Relaxed structures: Mg2Cd2ZnS5

In Mg2Cd2ZnS5, every S atom was replaced by O, Se or Te. Each began in the structure of Mg2Cd2ZnS5, and the atoms and the lattice relaxed within its symmetry.

Mg2Cd2ZnS5 (Cm), relaxed in PBEsol (VASP):
{"group": "Cm", "cell": {"a": 13.261, "b": 3.998, "c": 9.82, "beta": 119.35}, "sites": [["Cd", "2a", 0.1042, 0.5, 0.4059], ["Cd", "2a", 0.4937, 0.5, 0.9865], ["Mg", "2a", 0.198, 0, 0.8009], ["Mg", "2a", 0.3023, 0.5, 0.2074], ["S", "2a", 0.1015, 0.5, 0.1482], ["S", "2a", 0.2152, 0, 0.5645], ["S", "2a", 0.2923, 0.5, 0.9523], ["S", "2a", 0.3989, 0, 0.3584], ["S", "2a", 0.4926, 0.5, 0.7285], ["Zn", "2a", 0.4013, 0, 0.5973]]}

Mg2Cd2ZnO5 (Cm), relaxed in PBEsol (VASP):
{"group": "Cm", "cell": {"a": 11.23, "b": 3.343, "c": 8.244, "beta": 119.93}, "sites": [["Cd", "2a", 0.1044, 0.5, 0.4127], ["Cd", "2a", 0.4863, 0.5, 0.9771], ["Mg", "2a", 0.2005, 0, 0.8095], ["Mg", "2a", 0.2986, 0.5, 0.2028], ["O", "2a", 0.0015, 0, 0.7204], ["O", "2a", 0.1088, 0.5, 0.1523], ["O", "2a", 0.2274, 0, 0.5911], ["O", "2a", 0.2827, 0.5, 0.9525], ["O", "2a", 0.3872, 0, 0.3404], ["Zn", "2a", 0.4029, 0, 0.5911]]}

Mg2Cd2ZnSe5 (P1), held on the lattice of Mg2Cd2ZnS5, relaxed in PBEsol (VASP):
10
Lattice="-0.0001 -3.9979 0 6.6305 1.9991 0.0034 1.8128 1.999 8.5603" pbc="T T T"
Se 0.623 -2 1.255
Mg 2.999 -2.001 1.79
Se 3.564 -0.002 3.057
Cd 6.053 0.003 3.473
Se 6.76 2.001 4.851
Zn 2.452 0.003 5.12
Se 3.05 -1.997 6.224
Mg 5.407 1.997 6.881
Se 5.905 -0.001 8.176
Cd 1.79 -2.001 8.41
